Relaxed structures: Mg2La

One point defect at a time was put into Mg2La: La vacancy; Mg interstitial. The perfect cell has 24 atoms. Its lattice was held, and the atoms relaxed.

Mg2La (Fd-3m), relaxed in r2SCAN (VASP):
{"group": "Fd-3m", "origin": 2, "cell": {"a": 8.784}, "sites": [["La", "8a", 0.125, 0.125, 0.125], ["Mg", "16d", 0, 0, 0.5]]}

A neutral La vacancy in Mg2La (Fd-3m), 24-atom cell, relaxed in r2SCAN (VASP):
{"group": "P-43m", "cell": {"a": 8.784}, "sites": [["La", "3c", 0, 0.5, 0.5], ["La", "4e", 0.2463, 0.2463, 0.7537], ["Mg", "4e", 0.3752, 0.3752, 0.3752], ["Mg", "12i", 0.126, 0.126, 0.3776]]}

A neutral La vacancy in Mg2La (Fd-3m), 24-atom cell, relaxed in PBEsol (VASP):
{"group": "P-43m", "cell": {"a": 8.682}, "sites": [["La", "3c", 0, 0.5, 0.5], ["La", "4e", 0.2464, 0.2464, 0.7536], ["Mg", "4e", 0.3751, 0.3751, 0.3751], ["Mg", "12i", 0.1259, 0.1259, 0.3775]]}

A neutral Mg interstitial in Mg2La (Fd-3m), 24-atom cell, relaxed in r2SCAN (VASP):
{"group": "C2/m", "cell": {"a": 12.422, "b": 12.422, "c": 8.784, "beta": 90.0}, "sites": [["La", "4i", 0.126, 0, 0.3673], ["La", "4i", 0.1301, 0.5, 0.3598], ["La", "8j", 0.1448, 0.2159, 0.1444], ["Mg", "2a", 0, 0, 0], ["Mg", "4f", 0.25, 0.25, 0.5], ["Mg", "4g", 0, 0.3931, 0], ["Mg", "4h", 0, 0.2439, 0.5], ["Mg", "4i", 0.2298, 0.5, 0.0034], ["Mg", "8j", 0.1192, 0.3789, 0.7269], ["Mg", "8j", 0.1214, 0.1268, 0.7556]]}

A neutral Mg interstitial in Mg2La (Fd-3m), 24-atom cell, relaxed in PBEsol (VASP):
{"group": "C2/m", "cell": {"a": 12.278, "b": 12.278, "c": 8.682, "beta": 90.0}, "sites": [["La", "4i", 0.1263, 0, 0.3657], ["La", "4i", 0.1313, 0.5, 0.3607], ["La", "8j", 0.1458, 0.2138, 0.1453], ["Mg", "2a", 0, 0, 0], ["Mg", "4f", 0.25, 0.25, 0.5], ["Mg", "4g", 0, 0.391, 0], ["Mg", "4h", 0, 0.2422, 0.5], ["Mg", "4i", 0.2293, 0.5, 0.0046], ["Mg", "8j", 0.1186, 0.3797, 0.7243], ["Mg", "8j", 0.1218, 0.127, 0.7561]]}
